Relaxed structures: W2SeTe3

Hydrostatic pressure was applied to W2SeTe3. The atoms and the lattice relaxed at each pressure.

W2SeTe3 (P3m1), at 1.5 GPa, relaxed in PBE+D3(BJ):
{"group": "P3m1", "cell": {"a": 3.421, "c": 13.3}, "sites": [["Se", "1a", 0, 0, 0.1184], ["Te", "1a", 0, 0, 0.38], ["Te", "1c", "2/3", "1/3", 0.6147], ["Te", "1c", "2/3", "1/3", 0.8933], ["W", "1a", 0, 0, 0.7538], ["W", "1c", "2/3", "1/3", 0.2398]]}

W2SeTe3 (P3m1), at 3 GPa, relaxed in PBE+D3(BJ):
{"group": "P3m1", "cell": {"a": 3.401, "c": 13.155}, "sites": [["Se", "1a", 0, 0, 0.1168], ["Te", "1a", 0, 0, 0.3817], ["Te", "1c", "2/3", "1/3", 0.613], ["Te", "1c", "2/3", "1/3", 0.8951], ["W", "1a", 0, 0, 0.7539], ["W", "1c", "2/3", "1/3", 0.2397]]}

W2SeTe3 (P3m1), at 4.5 GPa, relaxed in PBE+D3(BJ):
{"group": "P3m1", "cell": {"a": 3.383, "c": 13.042}, "sites": [["Se", "1a", 0, 0, 0.1154], ["Te", "1a", 0, 0, 0.383], ["Te", "1c", "2/3", "1/3", 0.6116], ["Te", "1c", "2/3", "1/3", 0.8966], ["W", "1a", 0, 0, 0.7539], ["W", "1c", "2/3", "1/3", 0.2396]]}
